Relaxed structures: BaCd2CTe

Films of BaCd2CTe with (11-20) faces were cut to different thicknesses. Each has the bulk's composition, and bare surfaces. Indices refer to the conventional cell of the ordered crystal (P3m1). The in-plane lattice was held at the bulk's, and all atoms relaxed.

The (11-20) surface of BaCd2CTe (P3m1), 4.4 Å film, relaxed in PBE (GPAW):
10
Lattice="7.9916 0 0 0 7.5743 0 0 0 15.1926" pbc="T T F"
Ba 7.571 0.896 6.271
Te 1.702 3.974 6.308
Cd 5.481 4.125 6.634
C 5.758 6.283 7.09
Cd 3.463 6.182 7.247
Cd 3.463 2.395 7.946
C 5.758 2.496 8.102
Cd 5.481 0.338 8.559
Te 1.702 0.187 8.885
Ba 7.571 4.683 8.921

The (11-20) surface of BaCd2CTe (P3m1), 6.6 Å film, relaxed in PBE (GPAW):
15
Lattice="7.9916 0 0 0 7.5743 0 0 0 17.3853" pbc="T T F"
Te 2.235 3.346 5.947
Cd 3.425 5.842 5.866
Ba 6.913 1.232 6.493
C 5.294 6.666 6.562
Cd 5.693 4.602 7.198
Te 1.548 0.346 8.693
Cd 3.797 2.388 8.693
C 6.063 2.908 8.693
Ba 0.764 4.553 8.693
Cd 4.641 7.026 8.693
Cd 5.693 4.602 10.187
C 5.294 6.666 10.823
Ba 6.913 1.232 10.893
Te 2.235 3.346 11.438
Cd 3.425 5.842 11.52

The (11-20) surface of BaCd2CTe (P3m1), 8.8 Å film, relaxed in PBE (GPAW):
20
Lattice="7.9916 0 0 0 7.5743 0 0 0 19.5779" pbc="T T F"
Te 2.377 4.345 5.474
Ba 6.791 1.041 6.205
Cd 3.447 6.721 6.566
Cd 4.834 4.3 7.101
C 5.637 6.415 7.084
Ba 0.078 4.675 8.012
Cd 3.904 1.672 8.212
C 5.855 2.653 8.209
Te 1.419 0.511 8.321
Cd 5.615 6.801 9.235
Cd 5.615 3.014 10.343
Te 1.419 4.298 11.257
Cd 3.904 5.459 11.366
C 5.855 6.44 11.368
Ba 0.078 0.888 11.566
Cd 4.834 0.513 12.477
C 5.637 2.628 12.494
Cd 3.447 2.933 13.011
Ba 6.791 4.829 13.373
Te 2.377 0.558 14.104
